ZrMo3N4 (C2/m)

This crystal was modelled from ZrTi3N4 (C2/m; itself made from TiN by substitution) by replacing Ti by Mo.

How was it computed?
PBEsol: plane-wave DFT, gave the structure
PET-OMat-S: machine-learned potential, relaxed for itself

Computing times, on virtual CPUs of a shared Intel Xeon (Granite Rapids) server
Method | k-points | One run
PBEsol | 14×14×8 | 6.2 min on 1 CPU
r2SCAN | 14×14×8 | 2.2 min on 2 CPUs
PET-OMat-S | n/a | under 1 s on 1 CPU
One run is the wall time to compute the 8-atom cell from scratch, at fixed geometry with those k-points, plus any analysis of its bands, orbitals and charges, which differs between methods.

A machine-learned potential finds that this structure, once disturbed, distorts and gains at least 59 meV per atom. The density of states is a broadened average over interpolated bands, and can be 20% or more from the value at the Fermi level itself.

Where are the atoms?
The crystal is monoclinic (C2/m). Its primitive cell in extended XYZ format, in Å:
8
Lattice="5.1243 -1.4987 -0.1197 5.1243 1.4987 -0.1197 -1.0523 0 5.4632" pbc="T T T"
N 3.671 0 0.567
N 0.921 0 1.964
N 8.275 0 3.26
N 5.525 0 4.657
Mo 7.637 0 1.313
Mo 4.598 0 2.612
Mo 1.559 0 3.91
Zr 0 0 0

What does the calculation predict?
Formation energy (eV/atom): PBEsol gives −0.713, PET-OMat-S gives −0.616
Volume per atom (Å³): PBEsol gives 10.44, PET-OMat-S gives 10.75
Bulk modulus (GPa): PET-OMat-S gives 267
Density of states at E_F (states/eV per atom): PBEsol gives 0.51
Highest phonon at Γ (cm⁻¹): PBEsol gives 650, PET-OMat-S gives 612

It has no band gap in PBEsol, and the states at the Fermi level are mainly Mo d.

What is known of its stability?
At 0 K, PBEsol finds it unstable, with imaginary vibration at the zone centre (down to 92i cm⁻¹).